Relaxed structures: Ag2CuAu9

Biaxial strain was applied to Ag2CuAu9 in the (100) plane. Positive strain is tensile. Indices refer to the conventional cell of the ordered crystal (C2/m). On the tetragonal axes of the simpler crystal in which Cu and Ag aren't told apart, (100) is of the type {112}. The atoms and the rest of the lattice relaxed, so that the only stress is the imposed one.

Ag2CuAu9 (C2/m), relaxed in r2SCAN:
{"group": "C2/m", "cell": {"a": 14.041, "b": 5.814, "c": 5.009, "beta": 90.31}, "sites": [["Ag", "4i", 0.1685, 0, 0.3377], ["Au", "2a", 0, 0, 0], ["Au", "4h", 0, 0.2544, 0.5], ["Au", "4i", 0.1647, 0.5, 0.3247], ["Au", "8j", 0.1635, 0.2529, 0.836], ["Cu", "2b", 0, 0.5, 0]]}

Ag2CuAu9 (C2/m), relaxed in HSE06:
{"group": "C2/m", "cell": {"a": 14.092, "b": 5.813, "c": 5.03, "beta": 90.56}, "sites": [["Ag", "4i", 0.1681, 0, 0.337], ["Au", "2a", 0, 0, 0], ["Au", "4h", 0, 0.2538, 0.5], ["Au", "4i", 0.1646, 0.5, 0.3259], ["Au", "8j", 0.164, 0.2525, 0.8357], ["Cu", "2b", 0, 0.5, 0]]}

Ag2CuAu9 (C2/m), -0.75% biaxial strain in the (100) plane, relaxed in r2SCAN:
{"group": "C2/m", "cell": {"a": 14.164, "b": 5.771, "c": 4.971, "beta": 90.37}, "sites": [["Ag", "4i", 0.1685, 0, 0.3371], ["Au", "2a", 0, 0, 0], ["Au", "4h", 0, 0.2545, 0.5], ["Au", "4i", 0.1646, 0.5, 0.3258], ["Au", "8j", 0.1635, 0.2524, 0.8357], ["Cu", "2b", 0, 0.5, 0]]}

Ag2CuAu9 (C2/m), -0.75% biaxial strain in the (100) plane, relaxed in PBEsol:
{"group": "C2/m", "cell": {"a": 14.03, "b": 5.701, "c": 4.927, "beta": 90.26}, "sites": [["Ag", "4i", 0.1682, 0, 0.3365], ["Au", "2a", 0, 0, 0], ["Au", "4h", 0, 0.254, 0.5], ["Au", "4i", 0.1649, 0.5, 0.3268], ["Au", "8j", 0.1639, 0.2521, 0.8354], ["Cu", "2b", 0, 0.5, 0]]}

Ag2CuAu9 (C2/m), -0.75% biaxial strain in the (100) plane, relaxed in HSE06:
{"group": "C2/m", "cell": {"a": 14.202, "b": 5.769, "c": 4.992, "beta": 90.7}, "sites": [["Ag", "4i", 0.1682, 0, 0.3365], ["Au", "2a", 0, 0, 0], ["Au", "4h", 0, 0.2538, 0.5], ["Au", "4i", 0.1645, 0.5, 0.3269], ["Au", "8j", 0.164, 0.252, 0.8355], ["Cu", "2b", 0, 0.5, 0]]}

Ag2CuAu9 (C2/m), +0.75% biaxial strain in the (100) plane, relaxed in r2SCAN:
{"group": "C2/m", "cell": {"a": 13.917, "b": 5.858, "c": 5.046, "beta": 90.25}, "sites": [["Ag", "4i", 0.1684, 0, 0.3384], ["Au", "2a", 0, 0, 0], ["Au", "4h", 0, 0.2544, 0.5], ["Au", "4i", 0.1648, 0.5, 0.3234], ["Au", "8j", 0.1634, 0.2535, 0.8363], ["Cu", "2b", 0, 0.5, 0]]}

Ag2CuAu9 (C2/m), +0.75% biaxial strain in the (100) plane, relaxed in PBEsol:
{"group": "C2/m", "cell": {"a": 13.79, "b": 5.787, "c": 5.002, "beta": 90.29}, "sites": [["Ag", "4i", 0.1682, 0, 0.3376], ["Au", "2a", 0, 0, 0], ["Au", "4h", 0, 0.2538, 0.5], ["Au", "4i", 0.1649, 0.5, 0.3247], ["Au", "8j", 0.1639, 0.2531, 0.8359], ["Cu", "2b", 0, 0.5, 0]]}

Ag2CuAu9 (C2/m), +0.75% biaxial strain in the (100) plane, relaxed in HSE06:
{"group": "C2/m", "cell": {"a": 13.985, "b": 5.856, "c": 5.067, "beta": 90.48}, "sites": [["Ag", "4i", 0.1681, 0, 0.3375], ["Au", "2a", 0, 0, 0], ["Au", "4h", 0, 0.2537, 0.5], ["Au", "4i", 0.1647, 0.5, 0.3248], ["Au", "8j", 0.1639, 0.253, 0.8359], ["Cu", "2b", 0, 0.5, 0]]}

Ag2CuAu9 (C2/m), +1.5% biaxial strain in the (100) plane, relaxed in r2SCAN:
{"group": "C2/m", "cell": {"a": 13.794, "b": 5.902, "c": 5.084, "beta": 90.22}, "sites": [["Ag", "4i", 0.1684, 0, 0.3392], ["Au", "2a", 0, 0, 0], ["Au", "4h", 0, 0.2544, 0.5], ["Au", "4i", 0.1648, 0.5, 0.3219], ["Au", "8j", 0.1634, 0.2541, 0.8366], ["Cu", "2b", 0, 0.5, 0]]}

Ag2CuAu9 (C2/m), +1.5% biaxial strain in the (100) plane, relaxed in PBEsol:
{"group": "C2/m", "cell": {"a": 13.677, "b": 5.83, "c": 5.039, "beta": 90.21}, "sites": [["Ag", "4i", 0.1681, 0, 0.3382], ["Au", "2a", 0, 0, 0], ["Au", "4h", 0, 0.2537, 0.5], ["Au", "4i", 0.165, 0.5, 0.3235], ["Au", "8j", 0.1638, 0.2537, 0.8361], ["Cu", "2b", 0, 0.5, 0]]}

Ag2CuAu9 (C2/m), +1.5% biaxial strain in the (100) plane, relaxed in HSE06:
{"group": "C2/m", "cell": {"a": 13.872, "b": 5.9, "c": 5.105, "beta": 90.41}, "sites": [["Ag", "4i", 0.1681, 0, 0.3381], ["Au", "2a", 0, 0, 0], ["Au", "4h", 0, 0.2537, 0.5], ["Au", "4i", 0.1647, 0.5, 0.3236], ["Au", "8j", 0.1639, 0.2535, 0.8362], ["Cu", "2b", 0, 0.5, 0]]}

Ag2CuAu9 (C2/m), +1.5% biaxial strain in the (100) plane, other dimensions held, relaxed in r2SCAN:
{"group": "C2/m", "cell": {"a": 14.04, "b": 5.902, "c": 5.084, "beta": 90.31}, "sites": [["Ag", "4i", 0.1686, 0, 0.3388], ["Au", "2a", 0, 0, 0], ["Au", "4h", 0, 0.2546, 0.5], ["Au", "4i", 0.1646, 0.5, 0.3227], ["Au", "8j", 0.1632, 0.2536, 0.8365], ["Cu", "2b", 0, 0.5, 0]]}

Ag2CuAu9 (C2/m), +1.5% biaxial strain in the (100) plane, other dimensions held, relaxed in PBEsol:
{"group": "C2/m", "cell": {"a": 13.908, "b": 5.83, "c": 5.039, "beta": 90.26}, "sites": [["Ag", "4i", 0.1682, 0, 0.3378], ["Au", "2a", 0, 0, 0], ["Au", "4h", 0, 0.2539, 0.5], ["Au", "4i", 0.1648, 0.5, 0.3243], ["Au", "8j", 0.1637, 0.2532, 0.836], ["Cu", "2b", 0, 0.5, 0]]}

Ag2CuAu9 (C2/m), +1.5% biaxial strain in the (100) plane, other dimensions held, relaxed in HSE06:
{"group": "C2/m", "cell": {"a": 14.093, "b": 5.9, "c": 5.105, "beta": 90.56}, "sites": [["Ag", "4i", 0.1682, 0, 0.3378], ["Au", "2a", 0, 0, 0], ["Au", "4h", 0, 0.2539, 0.5], ["Au", "4i", 0.1645, 0.5, 0.3244], ["Au", "8j", 0.1638, 0.253, 0.8361], ["Cu", "2b", 0, 0.5, 0]]}
